Relaxed structures: AlCu

Biaxial strain was applied to AlCu in the (100) plane. Positive strain is tensile. The atoms and the rest of the lattice relaxed, so that the only stress is the imposed one.

AlCu (C2/m), +0.8% biaxial strain in the (100) plane, relaxed in PBE:
{"group": "C2/m", "cell": {"a": 12.102, "b": 4.131, "c": 6.978, "beta": 125.14}, "sites": [["Al", "2d", 0, 0.5, 0.5], ["Al", "4i", 0.1214, 0.5, 0.2395], ["Al", "4i", 0.1559, 0, 0.85], ["Cu", "2a", 0, 0, 0], ["Cu", "4i", 0.1093, 0, 0.4465], ["Cu", "4i", 0.2426, 0.5, 0.726]]}

AlCu (C2/m), +1.6% biaxial strain in the (100) plane, relaxed in PBE:
{"group": "C2/m", "cell": {"a": 12.096, "b": 4.164, "c": 7.033, "beta": 125.55}, "sites": [["Al", "2d", 0, 0.5, 0.5], ["Al", "4i", 0.1206, 0.5, 0.2403], ["Al", "4i", 0.1566, 0, 0.8497], ["Cu", "2a", 0, 0, 0], ["Cu", "4i", 0.1098, 0, 0.4469], ["Cu", "4i", 0.2432, 0.5, 0.7272]]}

AlCu (C2/m), +2.4% biaxial strain in the (100) plane, relaxed in PBE:
{"group": "C2/m", "cell": {"a": 12.089, "b": 4.196, "c": 7.089, "beta": 125.84}, "sites": [["Al", "2d", 0, 0.5, 0.5], ["Al", "4i", 0.1199, 0.5, 0.9987], ["Al", "4i", 0.157, 0, 0.4647], ["Cu", "2a", 0, 0, 0], ["Cu", "4i", 0.1101, 0, 0.773], ["Cu", "4i", 0.2438, 0.5, 0.7595]]}

AlCu (C2/m), +2.4% biaxial strain in the (100) plane, other dimensions held, relaxed in PBE:
{"group": "C2/m", "cell": {"a": 12.197, "b": 4.196, "c": 7.089, "beta": 125.38}, "sites": [["Al", "2d", 0, 0.5, 0.5], ["Al", "4i", 0.1209, 0.5, 0.2405], ["Al", "4i", 0.1562, 0, 0.8491], ["Cu", "2a", 0, 0, 0], ["Cu", "4i", 0.1099, 0, 0.4469], ["Cu", "4i", 0.2432, 0.5, 0.7279]]}
